Relaxed structures: LaCo2P2

Hydrostatic pressure was applied to LaCo2P2. The atoms and the lattice relaxed at each pressure.

LaCo2P2 (I4/mmm), spin-polarized, relaxed in r2SCAN (our DFT code):
{"group": "I4/mmm", "cell": {"a": 3.804, "c": 11.019}, "sites": [["Co", "4d", 0, 0.5, 0.25], ["La", "2a", 0, 0, 0], ["P", "4e", 0, 0, 0.3503]]}

LaCo2P2 (I4/mmm), spin-polarized, relaxed in PBEsol (our DFT code):
{"group": "I4/mmm", "cell": {"a": 3.696, "c": 11.26}, "sites": [["Co", "4d", 0, 0.5, 0.25], ["La", "2a", 0, 0, 0], ["P", "4e", 0, 0, 0.354]]}

LaCo2P2 (I4/mmm), spin-polarized, relaxed in AM05 (SIESTA):
{"group": "I4/mmm", "cell": {"a": 3.765, "c": 10.86}, "sites": [["Co", "4d", 0, 0.5, 0.25], ["La", "2a", 0, 0, 0], ["P", "4e", 0, 0, 0.3551]]}

LaCo2P2 (I4/mmm), at 2 GPa, spin-polarized, relaxed in r2SCAN (our DFT code):
{"group": "I4/mmm", "cell": {"a": 3.791, "c": 10.911}, "sites": [["Co", "4d", 0, 0.5, 0.25], ["La", "2a", 0, 0, 0], ["P", "4e", 0, 0, 0.3513]]}

LaCo2P2 (I4/mmm), at 2 GPa, spin-polarized, relaxed in PBEsol (our DFT code):
{"group": "I4/mmm", "cell": {"a": 3.685, "c": 11.16}, "sites": [["Co", "4d", 0, 0.5, 0.25], ["La", "2a", 0, 0, 0], ["P", "4e", 0, 0, 0.3548]]}

LaCo2P2 (I4/mmm), at 4 GPa, spin-polarized, relaxed in r2SCAN (our DFT code):
{"group": "I4/mmm", "cell": {"a": 3.781, "c": 10.804}, "sites": [["Co", "4d", 0, 0.5, 0.25], ["La", "2a", 0, 0, 0], ["P", "4e", 0, 0, 0.3521]]}

LaCo2P2 (I4/mmm), at 4 GPa, spin-polarized, relaxed in PBEsol (our DFT code):
{"group": "I4/mmm", "cell": {"a": 3.696, "c": 10.934}, "sites": [["Co", "4d", 0, 0.5, 0.25], ["La", "2a", 0, 0, 0], ["P", "4e", 0, 0, 0.3556]]}

LaCo2P2 (I4/mmm), at 6 GPa, spin-polarized, relaxed in r2SCAN (our DFT code):
{"group": "I4/mmm", "cell": {"a": 3.777, "c": 10.662}, "sites": [["Co", "4d", 0, 0.5, 0.25], ["La", "2a", 0, 0, 0], ["P", "4e", 0, 0, 0.3531]]}

LaCo2P2 (I4/mmm), at 6 GPa, spin-polarized, relaxed in PBEsol (our DFT code):
{"group": "I4/mmm", "cell": {"a": 3.698, "c": 10.765}, "sites": [["Co", "4d", 0, 0.5, 0.25], ["La", "2a", 0, 0, 0], ["P", "4e", 0, 0, 0.3565]]}

LaCo2P2 (I4/mmm), at 6 GPa, spin-polarized, relaxed in AM05 (SIESTA) (doubtful: it relaxed to a cell whose proportions differ from the given one's by over 8%):
{"group": "I4/mmm", "cell": {"a": 3.855, "c": 9.574}, "sites": [["Co", "4d", 0, 0.5, 0.25], ["La", "2a", 0, 0, 0], ["P", "4e", 0, 0, 0.3663]]}
